Relaxed structures: Ti2C

In Ti2C, one C atom in 8 was replaced by O, P or Ge. All runs used one cell of 24 atoms, in which the atoms and the lattice relaxed.

O substituting for C in Ti2C (I41/amd), 1 in 8, relaxed in r2SCAN:
{"group": "P2/m", "cell": {"a": 6.059, "b": 6.072, "c": 8.613, "beta": 90.2}, "sites": [["C", "1a", 0, 0, 0], ["C", "1f", 0, 0.5, 0.5], ["C", "1h", 0.5, 0.5, 0.5], ["C", "4o", 0.252, 0.2489, 0.7512], ["O", "1d", 0.5, 0, 0], ["Ti", "2m", 0.0106, 0, 0.7556], ["Ti", "2m", 0.489, 0, 0.7573], ["Ti", "2n", 0.0131, 0.5, 0.7449], ["Ti", "2n", 0.4917, 0.5, 0.7446], ["Ti", "4o", 0.2489, 0.2395, 0.9942], ["Ti", "4o", 0.2504, 0.2618, 0.5074]]}

O substituting for C in Ti2C (I41/amd), 1 in 8, relaxed in HSE06:
{"group": "P2/m", "cell": {"a": 6.036, "b": 6.046, "c": 8.564, "beta": 90.17}, "sites": [["C", "1a", 0, 0, 0], ["C", "1f", 0, 0.5, 0.5], ["C", "1h", 0.5, 0.5, 0.5], ["C", "4o", 0.2517, 0.2489, 0.7509], ["O", "1d", 0.5, 0, 0], ["Ti", "2m", 0.0118, 0, 0.7558], ["Ti", "2m", 0.4868, 0, 0.7573], ["Ti", "2n", 0.0146, 0.5, 0.7443], ["Ti", "2n", 0.4898, 0.5, 0.7441], ["Ti", "4o", 0.2486, 0.2374, 0.9932], ["Ti", "4o", 0.2504, 0.2631, 0.5076]]}

P substituting for C in Ti2C (I41/amd), 1 in 8, relaxed in r2SCAN:
{"group": "P2/m", "cell": {"a": 6.191, "b": 6.111, "c": 8.797, "beta": 91.21}, "sites": [["C", "1d", 0.5, 0, 0], ["C", "1f", 0, 0.5, 0.5], ["C", "1h", 0.5, 0.5, 0.5], ["C", "4o", 0.2579, 0.2497, 0.7444], ["P", "1a", 0, 0, 0], ["Ti", "2m", 0.0246, 0, 0.735], ["Ti", "2m", 0.4947, 0, 0.7568], ["Ti", "2n", 0.02, 0.5, 0.7394], ["Ti", "2n", 0.4915, 0.5, 0.7379], ["Ti", "4o", 0.2517, 0.264, 0.5065], ["Ti", "4o", 0.2749, 0.255, 0.9853]]}

P substituting for C in Ti2C (I41/amd), 1 in 8, relaxed in HSE06:
{"group": "P2/m", "cell": {"a": 6.165, "b": 6.08, "c": 8.748, "beta": 91.26}, "sites": [["C", "1d", 0.5, 0, 0], ["C", "1f", 0, 0.5, 0.5], ["C", "1h", 0.5, 0.5, 0.5], ["C", "4o", 0.2582, 0.2497, 0.7445], ["P", "1a", 0, 0, 0], ["Ti", "2m", 0.026, 0, 0.7356], ["Ti", "2m", 0.4946, 0, 0.7568], ["Ti", "2n", 0.0212, 0.5, 0.739], ["Ti", "2n", 0.4906, 0.5, 0.7377], ["Ti", "4o", 0.2519, 0.2647, 0.5069], ["Ti", "4o", 0.2749, 0.2532, 0.9847]]}

Ge substituting for C in Ti2C (I41/amd), 1 in 8, relaxed in r2SCAN:
{"group": "P2/m", "cell": {"a": 6.24, "b": 6.123, "c": 8.852, "beta": 91.84}, "sites": [["C", "1d", 0.5, 0, 0], ["C", "1f", 0, 0.5, 0.5], ["C", "1h", 0.5, 0.5, 0.5], ["C", "4o", 0.2617, 0.2494, 0.7421], ["Ge", "1a", 0, 0, 0], ["Ti", "2m", 0.0303, 0, 0.7264], ["Ti", "2m", 0.4984, 0, 0.7578], ["Ti", "2n", 0.0247, 0.5, 0.7389], ["Ti", "2n", 0.4933, 0.5, 0.7366], ["Ti", "4o", 0.2523, 0.2647, 0.5061], ["Ti", "4o", 0.2834, 0.2603, 0.9814]]}

Ge substituting for C in Ti2C (I41/amd), 1 in 8, relaxed in PBEsol:
{"group": "P2/m", "cell": {"a": 6.192, "b": 6.074, "c": 8.761, "beta": 91.82}, "sites": [["C", "1d", 0.5, 0, 0], ["C", "1f", 0, 0.5, 0.5], ["C", "1h", 0.5, 0.5, 0.5], ["C", "4o", 0.2619, 0.2496, 0.7424], ["Ge", "1a", 0, 0, 0], ["Ti", "2m", 0.03, 0, 0.7253], ["Ti", "2m", 0.4989, 0, 0.7575], ["Ti", "2n", 0.0243, 0.5, 0.7399], ["Ti", "2n", 0.4943, 0.5, 0.737], ["Ti", "4o", 0.2523, 0.2642, 0.5054], ["Ti", "4o", 0.2836, 0.2613, 0.9822]]}

Ge substituting for C in Ti2C (I41/amd), 1 in 8, relaxed in HSE06:
{"group": "P2/m", "cell": {"a": 6.214, "b": 6.089, "c": 8.812, "beta": 91.95}, "sites": [["C", "1d", 0.5, 0, 0], ["C", "1f", 0, 0.5, 0.5], ["C", "1h", 0.5, 0.5, 0.5], ["C", "4o", 0.2622, 0.2493, 0.742], ["Ge", "1a", 0, 0, 0], ["Ti", "2m", 0.0317, 0, 0.7266], ["Ti", "2m", 0.499, 0, 0.758], ["Ti", "2n", 0.0258, 0.5, 0.7383], ["Ti", "2n", 0.4929, 0.5, 0.7363], ["Ti", "4o", 0.2527, 0.2653, 0.5067], ["Ti", "4o", 0.2839, 0.259, 0.9805]]}
